Relaxed structures: Sn2Ge2Si3

In Sn2Ge2Si3, every Si atom was replaced by C or Pb. Each began in the structure of Sn2Ge2Si3, and the atoms and the lattice relaxed within its symmetry.

Sn2Ge2C3 (R3m), unstable to distortion according to a learned potential, relaxed in PBEsol (VASP):
{"group": "R3m", "cell": {"a": 3.182, "c": 76.539}, "sites": [["C", "3a", 0, 0, 0.116], ["C", "3a", 0, 0, 0.5517], ["C", "3a", 0, 0, 0.5715], ["C", "3a", 0, 0, 0.8781], ["C", "3a", 0, 0, 0.9566], ["C", "3a", 0, 0, 0.9757], ["Ge", "3a", 0, 0, 0.141], ["Ge", "3a", 0, 0, 0.2474], ["Ge", "3a", 0, 0, 0.2795], ["Ge", "3a", 0, 0, 0.6927], ["Sn", "3a", 0, 0, 0.3976], ["Sn", "3a", 0, 0, 0.436], ["Sn", "3a", 0, 0, 0.6573], ["Sn", "3a", 0, 0, 0.8489]]}

Sn2Ge2Pb3 (R3m), unstable to distortion according to a learned potential, relaxed in PBEsol (VASP):
{"group": "R3m", "cell": {"a": 4.534, "c": 79.689}, "sites": [["Ge", "3a", 0, 0, 0.1419], ["Ge", "3a", 0, 0, 0.2536], ["Ge", "3a", 0, 0, 0.2844], ["Ge", "3a", 0, 0, 0.7143], ["Pb", "3a", 0, 0, 0.1076], ["Pb", "3a", 0, 0, 0.5383], ["Pb", "3a", 0, 0, 0.5758], ["Pb", "3a", 0, 0, 0.855], ["Pb", "3a", 0, 0, 0.9622], ["Pb", "3a", 0, 0, 0.9997], ["Sn", "3a", 0, 0, 0.391], ["Sn", "3a", 0, 0, 0.4265], ["Sn", "3a", 0, 0, 0.6811], ["Sn", "3a", 0, 0, 0.8185]]}
